Relaxed structures: Zn4SSe2Te

In Zn4SSe2Te, every Zn atom was replaced by Mg or Hg. Each began in the structure of Zn4SSe2Te, and the atoms and the lattice relaxed within its symmetry.

Zn4SSe2Te (R3m), relaxed in AM05 (VASP):
{"group": "R3m", "cell": {"a": 4.028, "c": 39.48}, "sites": [["S", "3a", 0, 0, 0.8128], ["Se", "3a", 0, 0, 0.0667], ["Se", "3a", 0, 0, 0.5583], ["Te", "3a", 0, 0, 0.3118], ["Zn", "3a", 0, 0, 0.0051], ["Zn", "3a", 0, 0, 0.2454], ["Zn", "3a", 0, 0, 0.4962], ["Zn", "3a", 0, 0, 0.7538]]}

Zn4SSe2Te (R3m), relaxed in PBEsol+D3(BJ) (SIESTA):
{"group": "R3m", "cell": {"a": 4.006, "c": 39.309}, "sites": [["S", "3a", 0, 0, 0.8132], ["Se", "3a", 0, 0, 0.0673], ["Se", "3a", 0, 0, 0.5578], ["Te", "3a", 0, 0, 0.3114], ["Zn", "3a", 0, 0, 0.0057], ["Zn", "3a", 0, 0, 0.2448], ["Zn", "3a", 0, 0, 0.4955], ["Zn", "3a", 0, 0, 0.7543]]}

Mg4SSe2Te (R3m), relaxed in AM05 (VASP):
{"group": "R3m", "cell": {"a": 4.241, "c": 41.785}, "sites": [["Mg", "3a", 0, 0, 0.0058], ["Mg", "3a", 0, 0, 0.2444], ["Mg", "3a", 0, 0, 0.496], ["Mg", "3a", 0, 0, 0.7544], ["S", "3a", 0, 0, 0.813], ["Se", "3a", 0, 0, 0.0675], ["Se", "3a", 0, 0, 0.5577], ["Te", "3a", 0, 0, 0.3111]]}

Mg4SSe2Te (R3m), relaxed in HSE06 (our DFT code):
{"group": "R3m", "cell": {"a": 4.241, "c": 41.76}, "sites": [["Mg", "3a", 0, 0, 0.2457], ["Mg", "3a", 0, 0, 0.5039], ["Mg", "3a", 0, 0, 0.7555], ["Mg", "3a", 0, 0, 0.9942], ["S", "3a", 0, 0, 0.1871], ["Se", "3a", 0, 0, 0.4422], ["Se", "3a", 0, 0, 0.9326], ["Te", "3a", 0, 0, 0.6888]]}

Mg4SSe2Te (R3m), relaxed in PBEsol+D3(BJ) (SIESTA):
{"group": "R3m", "cell": {"a": 4.215, "c": 41.444}, "sites": [["Mg", "3a", 0, 0, 0.0058], ["Mg", "3a", 0, 0, 0.2443], ["Mg", "3a", 0, 0, 0.4957], ["Mg", "3a", 0, 0, 0.7544], ["S", "3a", 0, 0, 0.8133], ["Se", "3a", 0, 0, 0.0677], ["Se", "3a", 0, 0, 0.5576], ["Te", "3a", 0, 0, 0.311]]}

Hg4SSe2Te (R3m), relaxed in AM05 (VASP):
{"group": "R3m", "cell": {"a": 4.38, "c": 43.019}, "sites": [["Hg", "3a", 0, 0, 0.2465], ["Hg", "3a", 0, 0, 0.5036], ["Hg", "3a", 0, 0, 0.754], ["Hg", "3a", 0, 0, 0.9953], ["S", "3a", 0, 0, 0.187], ["Se", "3a", 0, 0, 0.4413], ["Se", "3a", 0, 0, 0.9339], ["Te", "3a", 0, 0, 0.6884]]}

Hg4SSe2Te (R3m), relaxed in HSE06 (our DFT code):
{"group": "R3m", "cell": {"a": 4.394, "c": 43.032}, "sites": [["Hg", "3a", 0, 0, 0.0045], ["Hg", "3a", 0, 0, 0.2463], ["Hg", "3a", 0, 0, 0.4966], ["Hg", "3a", 0, 0, 0.7532], ["S", "3a", 0, 0, 0.8129], ["Se", "3a", 0, 0, 0.0661], ["Se", "3a", 0, 0, 0.5587], ["Te", "3a", 0, 0, 0.3117]]}

Hg4SSe2Te (R3m), relaxed in PBEsol+D3(BJ) (SIESTA):
{"group": "R3m", "cell": {"a": 4.336, "c": 42.407}, "sites": [["Hg", "3a", 0, 0, 0.0049], ["Hg", "3a", 0, 0, 0.2454], ["Hg", "3a", 0, 0, 0.4954], ["Hg", "3a", 0, 0, 0.7542], ["S", "3a", 0, 0, 0.8139], ["Se", "3a", 0, 0, 0.0667], ["Se", "3a", 0, 0, 0.5583], ["Te", "3a", 0, 0, 0.3113]]}
